Computed properties of Ag3TlGa2S6 (I-4)

Ag3TlGa2S6 was modelled from Ag3InGa2Se6 (I-4) by replacing In by Tl, then replacing Se by S.

Structure relaxed by r2SCAN in our DFT code. Also run on that structure: the hybrid HSE06 (VASP). Relaxed separately: PBEsol (our DFT code).

Computing times, on virtual CPUs of a shared AMD EPYC server
Method | k-points | One run
r2SCAN (our DFT code) | 4×4×4 | 2.7 min on 2 CPUs
PBEsol (our DFT code) | 4×4×4 | 1.8 min on 1 CPU
r2SCAN+SOC (our DFT code) | 4×4×4 | 2.9 min on 6 CPUs
HSE06 (VASP) | 2×2×2 | not given
HSEsol (our DFT code) | 3×3×3 | 2.5 min on 6 CPUs
One run is the wall time to compute the 24-atom cell from scratch, at fixed geometry with those k-points, plus any analysis of its bands, orbitals and charges, which differs between methods. Semilocal runs correct the energies, forces and stresses of HSEsol (our DFT code) for a coarse k-mesh, and a single run's time leaves them out.

Spin-orbit coupling is left out of the properties listed below, though the crystal holds Tl. The formation energy's elemental references include the S8 molecule.

Property | Method and value
Band gap (eV) | r2SCAN gives 0.76, HSE06 gives 1.44, PBEsol gives 0.30
Formation energy (eV/atom) | r2SCAN gives −0.514, PBEsol gives −0.403
Volume per atom (Å³) | r2SCAN gives 22.88, PBEsol gives 22.24
Bulk modulus (GPa) | r2SCAN gives 62, PBEsol gives 66
Harmonic-mean electron mass (m_e) | r2SCAN gives 0.143, PBEsol gives 0.070
Harmonic-mean hole mass (m_e) | r2SCAN gives 0.41, PBEsol gives 0.19

In r2SCAN the gap is direct; the valence edge is mainly S p and Ag d.

At 0 K, PBEsol finds no imaginary vibration at the zone centre.

{"space_group": "I-4 (No. 82)", "abc_angstrom": [5.806, 5.806, 32.591], "angles": [90, 90, 90], "sites": [["Ga", "2b", 0, 0, 0.5], ["Ga", "2d", 0.5, 0, 0.25], ["Ga", "4f", 0, 0.5, 0.079], ["S", "8g", 0.2483, 0.2889, 0.0392], ["S", "8g", 0.2337, 0.2724, 0.3819], ["S", "8g", 0.2749, 0.2351, 0.2104], ["Ag", "2a", 0, 0, 0], ["Ag", "2c", 0, 0.5, 0.25], ["Ag", "4e", 0, 0, 0.3376], ["Ag", "4f", 0.5, 0, 0.0781], ["Tl", "4e", 0, 0, 0.1657]]}